Relaxed structures: H4SnN2F2

Shear strain was applied to H4SnN2F2 between [001] and [010]. The strain is the decrease of the right angle between them, in hundredths of a radian. Only the atoms relaxed in the strained cells.

H4SnN2F2 (C2/m), relaxed in LDA (CP2K):
{"group": "C2/m", "cell": {"a": 10.389, "b": 3.216, "c": 4.872, "beta": 106.0}, "sites": [["F", "4i", 0.1222, 0, 0.7416], ["H", "4i", 0.1121, 0.5, 0.4464], ["H", "4i", 0.2112, 0.5, 0.2256], ["N", "4i", 0.1114, 0.5, 0.2332], ["Sn", "2a", 0, 0, 0]]}

H4SnN2F2 (C2/m), +0.75% shear strain between [001] and [010], relaxed in r2SCAN+D3(BJ) (VASP):
{"group": "P-1", "cell": {"a": 3.263, "b": 4.973, "c": 5.564, "alpha": 106.56, "beta": 106.93, "gamma": 90.43}, "sites": [["F", "2i", 0.1177, 0.7539, 0.2409], ["H", "2i", 0.2922, 0.7688, 0.5861], ["H", "2i", 0.3811, 0.5562, 0.7735], ["N", "2i", 0.3868, 0.7624, 0.7771], ["Sn", "1a", 0, 0, 0]]}

H4SnN2F2 (C2/m), +0.75% shear strain between [001] and [010], relaxed in rev-vdW-DF2 (VASP):
{"group": "P-1", "cell": {"a": 3.29, "b": 5.025, "c": 5.606, "alpha": 105.2, "beta": 106.95, "gamma": 90.43}, "sites": [["F", "2i", 0.1184, 0.7492, 0.2427], ["H", "2i", 0.2937, 0.7772, 0.5894], ["H", "2i", 0.3835, 0.5625, 0.7785], ["N", "2i", 0.3883, 0.768, 0.7802], ["Sn", "1a", 0, 0, 0]]}

H4SnN2F2 (C2/m), +0.75% shear strain between [001] and [010], relaxed in LDA (CP2K):
{"group": "P-1", "cell": {"a": 3.216, "b": 4.872, "c": 5.435, "alpha": 105.15, "beta": 107.09, "gamma": 90.43}, "sites": [["F", "2i", 0.1185, 0.7417, 0.2444], ["H", "2i", 0.2875, 0.7744, 0.5775], ["H", "2i", 0.381, 0.5536, 0.7758], ["N", "2i", 0.3867, 0.7668, 0.7772], ["Sn", "1a", 0, 0, 0]]}

H4SnN2F2 (C2/m), +1.5% shear strain between [001] and [010], relaxed in r2SCAN+D3(BJ) (VASP):
{"group": "P-1", "cell": {"a": 3.263, "b": 4.973, "c": 5.561, "alpha": 106.44, "beta": 106.82, "gamma": 90.86}, "sites": [["F", "2i", 0.1152, 0.7538, 0.2409], ["H", "2i", 0.2913, 0.7689, 0.5861], ["H", "2i", 0.3753, 0.5562, 0.7735], ["N", "2i", 0.385, 0.7625, 0.7771], ["Sn", "1a", 0, 0, 0]]}

H4SnN2F2 (C2/m), +1.5% shear strain between [001] and [010], relaxed in rev-vdW-DF2 (VASP):
{"group": "P-1", "cell": {"a": 3.29, "b": 5.025, "c": 5.603, "alpha": 105.07, "beta": 106.84, "gamma": 90.86}, "sites": [["F", "2i", 0.1153, 0.7491, 0.2427], ["H", "2i", 0.2926, 0.7773, 0.5893], ["H", "2i", 0.3777, 0.5626, 0.7785], ["N", "2i", 0.3864, 0.7681, 0.7801], ["Sn", "1a", 0, 0, 0]]}

H4SnN2F2 (C2/m), +1.5% shear strain between [001] and [010], relaxed in LDA (CP2K):
{"group": "P-1", "cell": {"a": 3.216, "b": 4.872, "c": 5.432, "alpha": 105.03, "beta": 106.99, "gamma": 90.86}, "sites": [["F", "2i", 0.1151, 0.7418, 0.2446], ["H", "2i", 0.2862, 0.7743, 0.5776], ["H", "2i", 0.3743, 0.5535, 0.7759], ["N", "2i", 0.3848, 0.7667, 0.7773], ["Sn", "1a", 0, 0, 0]]}

H4SnN2F2 (C2/m), +2.25% shear strain between [001] and [010], relaxed in r2SCAN+D3(BJ) (VASP):
{"group": "P-1", "cell": {"a": 3.263, "b": 4.973, "c": 5.557, "alpha": 106.32, "beta": 106.71, "gamma": 91.29}, "sites": [["F", "2i", 0.1125, 0.7539, 0.241], ["H", "2i", 0.2904, 0.769, 0.5862], ["H", "2i", 0.3698, 0.5562, 0.7735], ["N", "2i", 0.3833, 0.7625, 0.7771], ["Sn", "1a", 0, 0, 0]]}

H4SnN2F2 (C2/m), +2.25% shear strain between [001] and [010], relaxed in rev-vdW-DF2 (VASP):
{"group": "P-1", "cell": {"a": 3.29, "b": 5.025, "c": 5.6, "alpha": 104.95, "beta": 106.73, "gamma": 91.29}, "sites": [["F", "2i", 0.1121, 0.7492, 0.2428], ["H", "2i", 0.2915, 0.7773, 0.5894], ["H", "2i", 0.372, 0.5625, 0.7785], ["N", "2i", 0.3847, 0.768, 0.7802], ["Sn", "1a", 0, 0, 0]]}

H4SnN2F2 (C2/m), +2.25% shear strain between [001] and [010], relaxed in LDA (CP2K):
{"group": "P-1", "cell": {"a": 3.216, "b": 4.872, "c": 5.428, "alpha": 104.91, "beta": 106.88, "gamma": 91.29}, "sites": [["F", "2i", 0.1115, 0.7417, 0.2446], ["H", "2i", 0.2849, 0.7745, 0.5776], ["H", "2i", 0.3675, 0.5536, 0.7757], ["N", "2i", 0.3829, 0.7668, 0.7772], ["Sn", "1a", 0, 0, 0]]}
